Relaxed structures: GeSiCSn

Films of GeSiCSn with (11-20) faces were cut to different thicknesses. Each has the bulk's composition, and bare surfaces. Indices refer to the conventional cell of the ordered crystal (P3m1). The in-plane lattice was held at the bulk's, and all atoms relaxed.

The (11-20) surface of GeSiCSn (P3m1), 5.6 Å film, relaxed in PBEsol (VASP):
12
Lattice="6.1735 0 0 0 6.4169 0 0 0 16.705" pbc="T T F"
Ge 2.532 1.345 6.018
C 5.098 5.415 6.701
Si 3.338 5.599 6.746
Sn 0.019 0.802 6.773
Si 3.291 1.842 8.352
C 5.172 2.06 8.352
Ge 2.311 4.099 8.352
Sn 5.835 4.179 8.352
Sn 0.019 0.802 9.932
C 5.098 5.415 10.004
Si 3.338 5.599 9.959
Ge 2.532 1.345 10.687

The (11-20) surface of GeSiCSn (P3m1), 7.4 Å film, relaxed in PBEsol (VASP):
16
Lattice="6.1735 0 0 0 6.4169 0 0 0 18.5575" pbc="T T F"
Ge 2.538 1.252 5.843
Sn 0.103 0.856 6.852
C 5.094 5.536 6.943
Si 3.324 5.676 6.903
Si 3.3 1.935 8.108
C 5.184 2.095 8.273
Ge 2.362 4.133 8.445
Sn 5.876 4.184 8.407
Ge 2.362 0.924 10.112
Sn 5.876 0.976 10.15
C 5.184 5.303 10.284
Si 3.3 5.144 10.449
C 5.094 2.328 11.614
Si 3.324 2.468 11.655
Sn 0.103 4.065 11.705
Ge 2.538 4.46 12.715
